Relaxed structures: Sn3Ge4

In Sn3Ge4, one Sn atom in 12 (site 3 of 3) was replaced by Si, Sb or Tl. All runs used one cell of 28 atoms, in which the atoms and the lattice relaxed.

Sn3Ge4 (P-1), relaxed in r2SCAN:
{"group": "P-1", "cell": {"a": 4.29, "b": 7.424, "c": 12.884, "alpha": 84.39, "beta": 89.99, "gamma": 73.21}, "sites": [["Ge", "2i", 0.0254, 0.9492, 0.7028], ["Ge", "2i", 0.2628, 0.4744, 0.4508], ["Ge", "2i", 0.3103, 0.3792, 0.8435], ["Ge", "2i", 0.4138, 0.1724, 0.0098], ["Sn", "2i", 0.1302, 0.7397, 0.8844], ["Sn", "2i", 0.1561, 0.6879, 0.2679], ["Sn", "2i", 0.4399, 0.1202, 0.4059]]}

Sn3Ge4 (P-1), relaxed in PBEsol:
{"group": "P-1", "cell": {"a": 4.285, "b": 7.406, "c": 12.855, "alpha": 84.35, "beta": 89.99, "gamma": 73.2}, "sites": [["Ge", "2i", 0.0252, 0.9495, 0.7028], ["Ge", "2i", 0.2627, 0.4746, 0.4512], ["Ge", "2i", 0.3102, 0.3795, 0.8431], ["Ge", "2i", 0.4137, 0.1725, 0.0097], ["Sn", "2i", 0.1303, 0.7395, 0.8845], ["Sn", "2i", 0.1565, 0.6872, 0.2682], ["Sn", "2i", 0.4398, 0.1203, 0.4059]]}

Si substituting for Sn (site 3 of 3) in Sn3Ge4 (P-1), 1 in 12, relaxed in r2SCAN:
28
Lattice="7.0526 2.1289 -0.003 -0.0005 8.5171 -0.0001 -1.2874 -4.2585 12.7302" pbc="T T T"
Ge 5.817 4.29 0.082
Ge 5.865 8.485 0.099
Sn 5.117 2.131 1.431
Sn 5.083 6.385 1.497
Ge 2.488 2.158 1.908
Ge 2.474 6.358 1.946
Sn 1.862 0.01 3.332
Sn 1.881 4.247 3.406
Ge 6.319 2.135 3.769
Ge 6.332 6.382 3.824
Sn 5.699 4.237 5.209
Sn 5.695 8.538 5.19
Ge 3.116 0.006 5.697
Ge 3.127 4.251 5.749
Ge 2.64 2.119 7.004
Ge 2.634 6.397 6.979
Sn 0.086 -2.094 7.613
Sn 0.074 2.097 7.645
Ge -0.578 4.277 8.959
Ge -0.5 -0.016 9.135
Sn 3.861 6.42 9.337
Sn 3.897 2.097 9.355
Ge 3.288 4.255 10.729
Ge 3.099 0.004 10.779
Si 0.678 -0.002 11.259
Sn 0.695 4.258 11.251
Ge -0.037 -2.008 12.488
Ge -0.006 2.006 12.509

Si substituting for Sn (site 3 of 3) in Sn3Ge4 (P-1), 1 in 12, relaxed in PBEsol:
28
Lattice="7.0363 2.1268 -0.0055 -0.0001 8.5078 0.0001 -1.2891 -4.2537 12.7023" pbc="T T T"
Ge 5.804 4.287 0.077
Ge 5.852 8.474 0.094
Sn 5.105 2.129 1.421
Sn 5.071 6.378 1.493
Ge 2.484 2.156 1.902
Ge 2.468 6.35 1.944
Sn 1.86 0.011 3.323
Sn 1.881 4.241 3.402
Ge 6.304 2.133 3.757
Ge 6.319 6.376 3.817
Sn 5.685 4.232 5.198
Sn 5.681 8.531 5.179
Ge 3.104 0.007 5.684
Ge 3.116 4.246 5.742
Ge 2.631 2.115 6.983
Ge 2.628 6.392 6.957
Sn 0.084 -2.089 7.597
Sn 0.07 2.094 7.632
Ge -0.581 4.274 8.94
Ge -0.505 -0.016 9.117
Sn 3.881 2.092 9.33
Sn 3.845 6.416 9.313
Ge 3.275 4.251 10.698
Ge 3.084 0.005 10.752
Si 0.673 -0.002 11.236
Sn 0.69 4.254 11.231
Ge -0.041 -2.004 12.458
Ge -0.008 2.002 12.48

Sb substituting for Sn (site 3 of 3) in Sn3Ge4 (P-1), 1 in 12, relaxed in r2SCAN:
28
Lattice="7.1233 2.1614 -0.0064 0.0016 8.6404 0.0005 -1.3075 -4.3197 12.8358" pbc="T T T"
Ge 5.86 4.333 0.142
Ge 5.874 8.632 0.13
Sn 5.136 2.157 1.488
Sn 5.128 6.488 1.509
Ge 2.509 2.171 2.011
Ge 2.508 6.471 2.022
Sn 1.874 0.004 3.424
Sn 1.877 4.319 3.447
Ge 6.38 2.163 3.821
Ge 6.382 6.48 3.84
Sn 5.732 4.313 5.213
Sn 5.729 8.65 5.208
Ge 3.146 0.002 5.782
Ge 3.152 4.32 5.795
Ge 2.676 2.159 7.017
Ge 2.674 6.483 7.012
Sn 0.1 -2.172 7.618
Sn 0.099 2.171 7.629
Ge -0.578 -0.006 8.992
Ge -0.57 4.326 9.008
Sn 3.912 2.178 9.386
Sn 3.927 6.466 9.368
Ge 3.352 -0.004 10.806
Ge 3.329 4.329 10.826
Sn 0.708 4.321 11.315
Sb 0.688 -0.002 11.354
Ge -0.086 -2.203 12.726
Ge -0.073 2.201 12.732

Sb substituting for Sn (site 3 of 3) in Sn3Ge4 (P-1), 1 in 12, relaxed in PBEsol:
28
Lattice="7.108 2.1557 -0.0051 0.0017 8.617 0.0013 -1.3029 -4.3068 12.8042" pbc="T T T"
Ge 5.847 4.324 0.141
Ge 5.864 8.606 0.129
Sn 5.129 2.151 1.48
Sn 5.118 6.471 1.508
Ge 2.51 2.168 2.007
Ge 2.507 6.451 2.023
Sn 1.873 0.005 3.413
Sn 1.877 4.306 3.443
Ge 6.369 2.159 3.811
Ge 6.371 6.462 3.835
Sn 5.721 4.3 5.206
Sn 5.72 8.629 5.199
Ge 3.14 0.004 5.765
Ge 3.146 4.308 5.784
Ge 2.668 2.153 6.998
Ge 2.669 6.468 6.993
Sn 0.1 -2.165 7.6
Sn 0.097 2.166 7.615
Ge -0.58 -0.007 8.972
Ge -0.572 4.317 8.989
Sn 3.914 6.45 9.343
Sn 3.898 2.173 9.362
Ge 3.341 -0.004 10.777
Ge 3.322 4.318 10.797
Sb 0.689 -0.001 11.329
Sn 0.709 4.31 11.289
Ge -0.083 -2.194 12.696
Ge -0.068 2.195 12.703

Tl substituting for Sn (site 3 of 3) in Sn3Ge4 (P-1), 1 in 12, relaxed in r2SCAN:
28
Lattice="7.1284 2.1332 -0.0164 -0.0016 8.5385 -0.0013 -1.3242 -4.2709 12.887" pbc="T T T"
Ge 5.907 4.251 0.095
Ge 5.88 8.555 0.108
Sn 5.091 2.141 1.493
Sn 5.099 6.397 1.454
Ge 2.481 2.117 2.031
Ge 2.479 6.418 2.003
Sn 1.863 -0.008 3.49
Sn 1.856 4.274 3.45
Ge 6.364 2.129 3.813
Ge 6.357 6.405 3.778
Sn 5.725 4.28 5.2
Sn 5.724 8.523 5.208
Ge 3.148 -0.005 5.827
Ge 3.142 4.271 5.799
Ge 2.656 2.139 7.077
Ge 2.655 6.397 7.088
Sn 0.061 -2.128 7.643
Sn 0.068 2.128 7.625
Ge -0.552 0.01 9.038
Ge -0.55 4.26 9.047
Sn 3.968 2.128 9.409
Sn 3.959 6.406 9.427
Ge 3.341 0.002 10.854
Ge 3.308 4.263 10.857
Tl 0.723 -0.005 11.378
Sn 0.685 4.269 11.395
Ge -0.088 -2.137 12.801
Ge -0.113 2.132 12.78

Tl substituting for Sn (site 3 of 3) in Sn3Ge4 (P-1), 1 in 12, relaxed in PBEsol:
28
Lattice="7.1125 2.1288 -0.0153 -0.0008 8.5177 -0.0013 -1.3197 -4.2606 12.8549" pbc="T T T"
Ge 5.895 4.24 0.092
Ge 5.866 8.536 0.106
Sn 5.085 6.381 1.446
Sn 5.078 2.137 1.488
Ge 2.477 2.11 2.031
Ge 2.476 6.404 2
Sn 1.856 4.265 3.444
Sn 1.862 -0.009 3.488
Ge 6.351 2.124 3.802
Ge 6.345 6.39 3.764
Sn 5.714 4.271 5.187
Sn 5.713 8.502 5.197
Ge 3.142 -0.005 5.818
Ge 3.136 4.261 5.787
Ge 2.652 2.135 7.058
Ge 2.65 6.38 7.071
Sn 0.06 -2.121 7.623
Sn 0.068 2.122 7.604
Ge -0.546 0.011 9.025
Ge -0.546 4.249 9.027
Sn 3.96 2.125 9.382
Sn 3.951 6.39 9.401
Ge 3.329 0.004 10.824
Ge 3.299 4.252 10.827
Tl 0.725 -0.005 11.358
Sn 0.685 4.258 11.372
Ge -0.11 2.123 12.746
Ge -0.083 -2.127 12.769
